Crystal record: La2InCuSi2 (P-6m2)

This crystal was modelled from La2AgCuSi2 (P-6m2) by replacing Ag by In.

Structure relaxed by r2SCAN in our DFT code. Relaxed separately: the hybrid HSE06 (our DFT code).

Computing times, on virtual CPUs of a shared AMD EPYC server
Method | k-points | One run
r2SCAN (our DFT code) | 9×9×4 | 48 s on 1 CPU
r2SCAN+D4 (VASP) | 9×9×4 | not given
HSE06 (our DFT code) | 7×7×3 | 74 s on 2 CPUs
HSEsol+SOC (our DFT code) | 7×7×3 | 2 min on 8 CPUs
One run is the wall time to compute the 6-atom cell from scratch, at fixed geometry with those k-points, plus any analysis of its bands, orbitals and charges, which differs between methods.

The plasma energy is the unscreened one, from the bands' slopes on the Fermi surface, which was sampled on a fine grid of its own, and not on the k-mesh. It is not the plasmon's energy, which is shifted by transitions between bands. Among metals that have been measured, Drude fits to optical data mostly come within 10% of such values for simple and noble metals. They are up to about 40% lower for transition metals and their compounds, and lower still for strongly correlated ones. The mean over directions is a root mean square, and can be far from the value in any one direction: here the values in the basal plane and along c differ by a factor of up to 3.6. The product ρλ of resistivity and mean free path follows from the Fermi surface alone, which was sampled on a fine grid of its own, and not on the k-mesh. It assumes one mean free path λ for all electrons, and gives neither ρ nor λ by itself. The smaller it is, the less resistivity a thin film's or wire's surfaces add. As a guide to real films it is rough: among metals that have been measured, fits to resistivity against thickness match it for some, and are larger for most, at times tenfold. The mean over directions is a harmonic one, and can be far from the value in any one direction: here the values in the basal plane and along c differ by a factor of up to 7.3. HSE06 tends to make a metal's bands too wide and its moments too large, so a GGA is often nearer to measurement.

data_La2InCuSi2
_symmetry_space_group_name_H-M 'P-6m2'
_symmetry_Int_Tables_number 187
_cell_length_a 4.321
_cell_length_b 4.321
_cell_length_c 8.786
_cell_angle_alpha 90
_cell_angle_beta 90
_cell_angle_gamma 120
loop_
_atom_site_label
_atom_site_fract_x
_atom_site_fract_y
_atom_site_fract_z
Si1 0.3333 0.6667 0.5
Si2 0.6667 0.3333 0
Cu1 0.3333 0.6667 0
In1 0.6667 0.3333 0.5
La1 0 0 0.2295

Property | Method and value
Formation energy (eV/atom) | r2SCAN gives −0.616, HSE06 gives −0.621
Volume per atom (Å³) | r2SCAN gives 23.68, HSE06 gives 23.59
Drude plasma energy (mean over directions), in eV | r2SCAN gives 3.17
Resistivity times mean free path, ρλ (mean over directions), in 10⁻¹⁶ Ω m² | r2SCAN gives 21.5

It has no band gap in r2SCAN. It has none in HSE06 or HSEsol+SOC either.

At 0 K, PBEsol in our DFT code finds it unstable, with imaginary vibration at the zone centre (down to 99i cm⁻¹).